Relaxed structures: CaHfO2Se

In CaHfO2Se at 10 GPa, every Hf atom was replaced by Ti or Sn. Each began in the structure of CaHfO2Se, and the atoms and the lattice relaxed at 10 GPa within its symmetry.

CaHfO2Se (Amm2), at 10 GPa, relaxed in PBE (VASP):
{"group": "Amm2", "cell": {"a": 5.167, "b": 5.698, "c": 5.686}, "sites": [["Ca", "2a", 0, 0, 0.9855], ["Hf", "2b", 0.5, 0, 0.5342], ["O", "4e", 0.5, 0.2354, 0.7997], ["Se", "2a", 0, 0, 0.4879]]}

CaTiO2Se (Amm2), at 10 GPa, relaxed in PBE (VASP) (doubtful):
{"group": "Amm2", "cell": {"a": 4.901, "b": 5.513, "c": 5.538}, "sites": [["Ca", "2a", 0, 0, 0.9858], ["O", "4e", 0.5, 0.2423, 0.7859], ["Se", "2a", 0, 0, 0.4821], ["Ti", "2b", 0.5, 0, 0.5672]]}

CaSnO2Se (Amm2), at 10 GPa, relaxed in PBE (VASP) (doubtful):
{"group": "Amm2", "cell": {"a": 5.036, "b": 5.746, "c": 5.667}, "sites": [["Ca", "2a", 0, 0, 0.951], ["O", "4e", 0.5, 0.2176, 0.8302], ["Se", "2a", 0, 0, 0.4507], ["Sn", "2b", 0.5, 0, 0.5451]]}
